Crystal record: HfMoO5 (I4mm)

This crystal was modelled from TiMoO5 (I4mm; itself made from Ta2O5 by substitution) by replacing Ti by Hf.

PBE: plane-wave DFT, gave the structure
CHGNet 0.3.0: machine-learned potential, relaxed for itself
r2SCAN: meta-GGA DFT, relaxed for itself

Computing times, on virtual CPUs of a shared Intel Xeon (Granite Rapids) server
Method | k-points | One run
PBE | 10×10×10 | 2.6 min on 1 CPU
r2SCAN | 10×10×10 | 2.2 min on 1 CPU
CHGNet 0.3.0 | n/a | under 1 s on 1 CPU
One run is the wall time to compute the 7-atom cell from scratch, at fixed geometry with those k-points, plus any analysis of its bands, orbitals and charges, which differs between methods.

A machine-learned potential finds that this structure, once disturbed, distorts and gains at least 65 meV per atom.

The crystal is tetragonal (I4mm). Its primitive cell in extended XYZ format, in Å:
7
Lattice="-2.6524 2.6524 4.8453 2.6524 -2.6524 4.8453 2.6524 2.6524 -4.8453" pbc="T T T"
O 0 0 0.095
O -1.27 1.27 2.396
O 1.27 -1.27 2.396
O 1.383 1.383 -2.449
O 1.27 1.27 2.396
Hf 0 0 7.788
Mo 0 0 1.913

Hf has 5 O at 2.00 to 2.03 Å; Mo has 5 O at 1.82 to 1.86 Å.

At 0 K, CHGNet 0.3.0 finds it unstable, with imaginary vibration at the zone centre (down to 144i cm⁻¹).

Property | Method and value
Band gap (eV) | PBE gives 1.01, r2SCAN gives 1.35
Formation energy (eV/atom) | PBE gives −2.444, r2SCAN gives −2.593
Volume per atom (Å³) | PBE gives 19.48, CHGNet 0.3.0 gives 19.42, r2SCAN gives 19.08

In PBE the gap is direct; the valence edge is mainly O p; the conduction edge is mainly Mo d and Hf d.